Relaxed structures from a DFT study of interstitial H in GaAs (F-43m)

They can include metastable forms, forms that only their symmetry keeps from distorting, and reference structures, such as a clean host or a free molecule. Many lattices were held, and may come from another functional.

A supercell with the defect (32 As, 32 Ga and 1 H atoms, charge -1), relaxed in r2SCAN:
65
Lattice="0 11.3437 0 -11.3437 0 0 0 0 11.3437" pbc="T T T"
Ga -2.872 2.852 0.008
Ga -5.674 5.668 0.005
Ga -0.015 5.709 0.008
Ga -2.831 8.511 0.005
As -9.932 1.425 1.424
As -4.261 1.416 1.428
As -7.073 4.243 1.434
As -1.419 4.256 1.416
As -9.923 7.098 1.428
As -4.254 7.09 1.418
As -7.095 9.931 1.413
As -1.406 9.91 1.434
Ga -8.516 0.009 2.834
Ga -11.341 2.834 2.846
Ga -8.502 5.668 2.833
Ga -2.836 5.672 2.843
Ga -5.674 8.511 2.833
Ga -2.831 11.339 2.833
Ga -5.653 2.841 2.854
Ga -0.004 8.49 2.854
As -7.079 1.416 4.246
As -9.923 9.916 4.246
As -1.44 1.432 4.255
As -4.233 4.249 4.275
As -9.939 4.276 4.255
As -7.089 7.09 4.254
As -1.412 7.069 4.275
As -4.254 9.926 4.254
Ga -8.5 2.852 5.635
Ga -0.015 11.336 5.636
Ga -2.773 2.898 5.735
Ga -0.062 5.609 5.735
Ga -5.664 5.672 5.672
Ga -8.502 8.511 5.676
Ga -2.836 8.501 5.672
Ga -5.674 11.339 5.676
As -9.884 1.377 6.988
As -4.252 1.432 7.068
As -7.091 4.256 7.089
As -9.939 7.089 7.068
As -4.233 7.069 7.095
As -7.073 9.91 7.101
As -1.419 9.928 7.089
As -1.278 4.115 7.229
Ga -2.773 5.609 8.446
Ga -8.519 0.012 8.499
Ga -5.661 2.834 8.51
Ga -8.5 5.709 8.492
Ga -11.341 8.498 8.51
Ga -5.653 8.49 8.503
Ga -2.872 11.336 8.492
Ga -10.938 2.431 8.913
As -7.083 1.425 9.919
H -9.976 1.469 9.875
As -4.252 4.276 9.912
As -7.079 7.098 9.928
As -1.44 7.089 9.912
As -9.932 9.92 9.919
As -4.261 9.916 9.928
As -1.519 1.377 9.967
As -9.884 4.356 9.967
Ga -5.674 0.009 11.335
Ga -0.008 0.012 11.332
Ga -8.519 2.845 11.332
Ga -8.516 8.51 11.335

A supercell with the defect (108 As, 108 Ga and 1 H atoms, charge -1), relaxed in r2SCAN:
217
Lattice="0 17.0155 0 -17.0155 0 0 0 0 17.0155" pbc="T T T"
Ga -8.509 2.838 -0.002
Ga -2.875 2.853 0.006
Ga -11.348 5.67 0.008
Ga -0.015 5.713 0.007
Ga -14.18 8.511 -0.001
Ga -8.508 8.511 -0.001
Ga -5.674 11.345 -0.001
Ga -0.002 11.346 -0.002
Ga -2.832 14.184 0.007
As -15.604 1.425 1.425
As -9.926 1.42 1.42
As -4.267 1.417 1.431
As -12.752 4.246 1.428
As -7.089 4.257 1.416
As -1.419 4.256 1.411
As -15.597 7.104 1.432
As -9.924 7.092 1.418
As -4.256 7.092 1.415
As -12.761 9.928 1.419
As -7.091 9.927 1.419
As -1.421 9.925 1.416
As -15.6 12.763 1.419
As -9.929 12.765 1.417
As -4.256 12.761 1.417
As -12.769 15.605 1.41
As -7.091 15.597 1.418
As -1.409 15.591 1.425
Ga -14.188 0.01 2.834
Ga -8.51 0.002 2.834
Ga -11.336 2.845 2.844
Ga -5.679 2.836 2.842
Ga 0 2.838 2.838
Ga -14.171 5.67 2.833
Ga -8.506 5.673 2.835
Ga -2.834 5.671 2.829
Ga -11.344 8.508 2.836
Ga -5.671 8.508 2.835
Ga 0 8.516 2.842
Ga -14.181 11.346 2.834
Ga -8.51 11.346 2.834
Ga -2.837 11.343 2.835
Ga -11.352 14.188 2.828
Ga -5.671 14.18 2.835
Ga -0.008 14.174 2.841
Ga -2.832 17.008 2.831
As -12.76 1.42 4.253
As -7.095 1.418 4.257
As -1.424 1.42 4.254
As -15.599 4.26 4.255
As -9.917 4.257 4.263
As -4.256 4.257 4.253
As -12.762 7.092 4.256
As -7.09 7.091 4.255
As -1.421 7.092 4.253
As -15.598 9.931 4.258
As -9.926 9.927 4.254
As -4.255 9.925 4.255
As -12.762 12.765 4.251
As -7.091 12.762 4.253
As -1.421 12.754 4.262
As -15.6 15.596 4.253
As -9.929 15.598 4.25
As -4.256 15.598 4.255
Ga -11.345 0.002 5.669
Ga -5.674 0.001 5.671
Ga -0.002 0.002 5.669
Ga -14.181 2.838 5.67
Ga -8.501 2.839 5.678
Ga -2.837 2.839 5.673
Ga -11.345 5.673 5.674
Ga -5.67 5.673 5.673
Ga -0.003 5.674 5.673
Ga -14.181 8.509 5.672
Ga -8.509 8.509 5.672
Ga -2.838 8.507 5.674
Ga -11.346 11.346 5.67
Ga -5.673 11.344 5.671
Ga -0.004 11.338 5.678
Ga -14.181 14.181 5.669
Ga -8.51 14.181 5.669
Ga -2.837 14.181 5.673
As -15.6 1.419 7.088
As -9.922 1.417 7.084
As -4.259 1.42 7.087
As -12.765 4.256 7.092
As -7.083 4.255 7.097
As -1.42 4.255 7.093
As -15.601 7.094 7.088
As -9.926 7.091 7.091
As -4.254 7.089 7.092
As -12.761 9.926 7.089
As -7.09 9.926 7.09
As -1.419 9.919 7.097
As -15.598 12.757 7.084
As -9.926 12.762 7.088
As -4.255 12.761 7.09
As -12.761 15.597 7.088
As -7.091 15.597 7.088
As -1.421 15.6 7.091
Ga -14.18 0.001 8.504
Ga -8.508 0.001 8.505
Ga -2.838 0.01 8.508
Ga -11.338 2.835 8.5
Ga -5.661 2.841 8.519
Ga 0.001 2.835 8.514
Ga -14.19 5.673 8.509
Ga -8.507 5.673 8.509
Ga -2.837 5.673 8.518
Ga -11.346 8.506 8.509
Ga -5.672 8.507 8.508
Ga -0.006 8.497 8.519
Ga -14.181 11.343 8.506
Ga -8.509 11.344 8.507
Ga -2.838 11.342 8.509
Ga -11.344 14.18 8.507
Ga -5.671 14.181 8.508
Ga 0 14.173 8.499
As -12.749 1.417 9.913
As -7.093 1.42 9.92
As -1.439 1.434 9.925
As -4.241 4.248 9.94
As -15.615 4.273 9.927
As -9.928 4.256 9.925
As -12.766 7.091 9.925
As -7.089 7.089 9.927
As -1.413 7.075 9.94
As -15.601 9.927 9.922
As -9.926 9.925 9.925
As -4.254 9.923 9.927
As -12.762 12.759 9.923
As -7.09 12.761 9.924
As -1.421 12.763 9.924
As -15.597 15.584 9.912
As -9.924 15.597 9.923
As -4.256 15.601 9.924
Ga -5.671 0.01 11.341
Ga -14.173 2.85 11.305
Ga -8.507 2.839 11.342
Ga -11.351 5.67 11.346
Ga -5.662 5.673 11.342
Ga -14.19 8.506 11.343
Ga -8.507 8.506 11.342
Ga -2.837 8.498 11.343
Ga -11.345 11.342 11.343
Ga -5.67 11.342 11.342
Ga -0.003 11.343 11.342
Ga -14.171 14.183 11.346
Ga -8.506 14.181 11.342
Ga -2.834 14.186 11.345
Ga -11.347 17.007 11.346
Ga -0.015 17.009 11.302
Ga -2.777 2.901 11.403
Ga -0.067 5.611 11.405
As -15.559 1.376 12.657
As -4.255 1.434 12.74
As -15.615 7.088 12.743
As -9.926 1.419 12.756
As -12.769 4.254 12.762
As -7.088 4.255 12.76
As -9.928 7.091 12.759
As -4.241 7.076 12.767
As -12.765 9.924 12.76
As -7.083 9.919 12.76
As -1.42 9.923 12.76
As -15.599 12.761 12.755
As -9.917 12.752 12.758
As -4.256 12.763 12.759
As -12.752 15.587 12.769
As -7.089 15.6 12.759
As -1.419 15.604 12.76
As -1.287 4.119 12.897
Ga -2.777 5.613 14.114
Ga -14.197 0.018 14.171
Ga -8.509 0.002 14.177
Ga -11.341 2.836 14.179
Ga -5.665 2.836 14.18
Ga -14.173 5.71 14.166
Ga -8.507 5.673 14.177
Ga -11.338 8.516 14.18
Ga -5.661 8.497 14.174
Ga 0.001 8.502 14.18
Ga -14.181 11.346 14.177
Ga -8.501 11.337 14.176
Ga -2.837 11.343 14.176
Ga -11.336 14.172 14.17
Ga -5.679 14.174 14.18
Ga 0 14.177 14.178
Ga -2.875 17.009 14.163
Ga -16.612 2.435 14.581
H -15.647 1.472 15.543
As -12.755 1.424 15.591
As -7.092 1.42 15.596
As -1.524 1.381 15.634
As -9.926 4.26 15.597
As -4.255 4.275 15.582
As -15.559 4.359 15.639
As -12.749 7.103 15.599
As -7.093 7.095 15.595
As -1.439 7.09 15.582
As -15.6 9.928 15.596
As -9.922 9.932 15.598
As -4.259 9.928 15.595
As -12.76 12.762 15.595
As -7.095 12.758 15.598
As -1.424 12.762 15.596
As -15.604 15.59 15.59
As -9.926 15.596 15.595
As -4.267 15.585 15.598
Ga -11.344 0.009 17.006
Ga -5.674 0.002 17.014
Ga -0.007 0.022 16.994
Ga -14.197 2.844 16.998
Ga -5.671 5.675 17.006
Ga -2.838 8.508 17.006
Ga -11.345 11.347 17.014
Ga -14.188 14.181 17.006
Ga -8.51 14.182 17.013

A supercell with the defect (32 As, 32 Ga and 1 H atoms, charge -1), relaxed in HSE06 with r2SCAN's correction to the forces for the k-mesh:
65
Lattice="0 11.3332 0 -11.3332 0 0 0 0 11.3332" pbc="T T T"
Ga -2.873 2.854 0.004
Ga -5.674 5.665 0.001
Ga -0.022 5.705 0.004
Ga -2.833 8.506 0.001
As -9.927 1.428 1.419
As -4.261 1.419 1.422
As -7.072 4.243 1.428
As -1.422 4.256 1.412
As -9.919 7.095 1.421
As -4.254 7.088 1.412
As -7.093 9.926 1.407
As -1.409 9.906 1.427
Ga -8.513 0.012 2.828
Ga -2.833 -0.001 2.827
Ga -5.654 2.841 2.847
Ga -0.002 2.835 2.84
Ga -8.5 5.666 2.827
Ga -2.839 5.671 2.837
Ga -5.674 8.507 2.827
Ga -0.009 8.486 2.847
As -7.078 1.419 4.239
As -1.443 1.435 4.247
As -9.935 4.277 4.247
As -7.088 7.088 4.245
As -9.919 9.912 4.238
As -4.254 9.922 4.245
As -4.234 4.25 4.265
As -1.416 7.068 4.265
Ga -8.497 2.854 5.628
Ga -0.022 11.33 5.628
Ga -5.674 -0.001 5.668
Ga -2.776 2.901 5.724
Ga -0.068 5.608 5.725
Ga -5.664 5.671 5.662
Ga -8.5 8.506 5.667
Ga -2.839 8.497 5.662
As -9.878 1.379 6.981
As -4.252 1.435 7.057
As -7.088 4.256 7.078
As -9.935 7.086 7.057
As -4.234 7.068 7.084
As -7.072 9.905 7.09
As -1.422 9.921 7.078
As -1.283 4.116 7.217
Ga -2.776 5.609 8.433
Ga -8.516 0.015 8.489
Ga -5.661 2.835 8.499
Ga -8.497 5.706 8.479
Ga -5.654 8.486 8.492
Ga -0.003 8.493 8.498
Ga -2.873 11.329 8.479
Ga -10.927 2.425 8.908
As -7.081 1.427 9.906
H -9.959 1.458 9.875
As -4.252 4.276 9.898
As -7.078 7.094 9.914
As -1.443 7.086 9.898
As -9.927 9.914 9.905
As -4.261 9.912 9.914
As -1.519 1.379 9.955
As -9.878 4.353 9.954
Ga -5.673 0.012 11.321
Ga -0.011 0.015 11.318
Ga -8.516 2.844 11.318
Ga -8.513 8.505 11.321

A supercell with the defect (32 As, 32 Ga and 1 H atoms, charge -1), relaxed in PBEsol with r2SCAN's correction to the forces for the k-mesh:
65
Lattice="0 11.3667 0 -11.3667 0 0 0 0 11.3667" pbc="T T T"
Ga -2.887 2.866 0.006
Ga -5.693 5.681 0.004
Ga -0.025 5.727 0.006
Ga -2.84 8.534 0.004
As -9.958 1.433 1.42
As -4.274 1.422 1.426
As -7.094 4.248 1.43
As -1.425 4.268 1.416
As -9.946 7.116 1.426
As -4.266 7.109 1.416
As -1.405 9.937 1.43
As -7.113 9.956 1.411
Ga -8.539 0.013 2.834
Ga -8.521 5.681 2.832
Ga -2.846 5.687 2.846
Ga -5.69 8.531 2.836
Ga -2.84 11.362 2.832
Ga -5.666 2.85 2.859
Ga -0.002 2.843 2.851
Ga -0.009 8.507 2.859
As -7.098 1.422 4.251
As -1.451 1.44 4.259
As -9.965 4.294 4.259
As -4.241 4.261 4.283
As -7.108 7.109 4.258
As -1.419 7.083 4.283
As -9.946 9.941 4.251
As -4.266 9.95 4.258
Ga -8.52 2.866 5.639
Ga -0.025 11.361 5.639
Ga -2.776 2.911 5.749
Ga -0.07 5.617 5.749
Ga -5.68 5.687 5.679
Ga -8.521 8.534 5.685
Ga -2.846 8.521 5.679
Ga -5.693 11.362 5.685
As -9.912 1.388 6.993
As -4.265 1.44 7.073
As -7.108 4.268 7.099
As -9.965 7.108 7.073
As -4.241 7.083 7.106
As -7.094 9.937 7.119
As -1.425 9.95 7.099
As -1.262 4.105 7.262
Ga -8.55 0.024 8.516
Ga -5.675 2.843 8.524
Ga -2.776 5.617 8.456
Ga -8.52 5.727 8.501
Ga -5.666 8.507 8.517
Ga -0.002 8.516 8.524
Ga -2.887 11.361 8.501
Ga -10.974 2.448 8.918
As -7.104 1.433 9.933
H -9.986 1.461 9.906
As -4.265 4.294 9.926
As -7.098 7.116 9.945
As -1.451 7.108 9.926
As -9.958 9.947 9.933
As -4.274 9.941 9.945
As -1.531 1.388 9.979
As -9.912 4.373 9.979
Ga -0.01 0.024 11.342
Ga -8.55 2.851 11.342
Ga -5.692 0.013 11.353
Ga -8.539 8.532 11.353
